Orthorhombic Ag5Pt from first principles

Ag5Pt was built from Ag5Cu (Pmmm) by replacing Cu by Pt.

Method
r2SCAN: meta-GGA DFT (our DFT code), gave the structure
PBEsol: plane-wave DFT (our DFT code), relaxed for itself
MACE-MPA-0: machine-learned potential, relaxed for itself
GAM: plane-wave DFT (VASP), relaxed for itself

Computing times, on virtual CPUs of a shared Intel Xeon server
Method | k-points | One run
r2SCAN (our DFT code) | 13×9×4 | 2.3 min on 1 CPU
PBEsol (our DFT code) | 13×9×4 | 1.7 min on 1 CPU
GAM (VASP) | 13×9×4 | not given
r2SCAN+SOC (our DFT code) | 13×9×4 | 3.1 min on 2 CPUs
HSE06 (our DFT code) | 11×7×3 | 1.8 min on 4 CPUs
MACE-MPA-0 | n/a | under 1 s on 1 CPU
One run is the wall time to compute the 6-atom cell from scratch, at fixed geometry with those k-points, plus any analysis of its bands, orbitals and charges, which differs between methods.

GAM is a nonseparable gradient functional of the Minnesota family, made for molecules, including those with transition metals. The density of states is a broadened average over interpolated bands, and can be 20% or more from the value at the Fermi level itself.

Structure
data_Ag5Pt
_symmetry_space_group_name_H-M 'Pmmm'
_symmetry_Int_Tables_number 47
_cell_length_a 2.861
_cell_length_b 4.101
_cell_length_c 8.607
_cell_angle_alpha 90
_cell_angle_beta 90
_cell_angle_gamma 90
loop_
_atom_site_label
_atom_site_fract_x
_atom_site_fract_y
_atom_site_fract_z
Pt1 0 0 0
Ag1 0.5 0.5 0.5
Ag2 0 0 0.3312
Ag3 0.5 0.5 0.1629

Properties
Property | r2SCAN | PBEsol | MACE-MPA-0 | GAM
Formation energy (eV/atom) | −0.014 | 0.005 | 0.003 | 0.007
Volume per atom (Å³) | 16.83 | 16.27 | 17.45 | 18.47
Bulk modulus (GPa) | n/a | 141 | 100 | n/a
Density of states at E_F (states/eV per atom) | 0.27 | 0.29 | n/a | 0.30
Shear modulus (GPa) | n/a | 41 | 33 | n/a
Debye temperature from elasticity (K) | n/a | 241 | 217 | n/a
Highest phonon at Γ (cm⁻¹) | 170 | 183 | 150 | n/a

It has no band gap in r2SCAN. It has none in HSE06 either.

Stability
At 0 K, r2SCAN finds no imaginary vibration at the zone centre.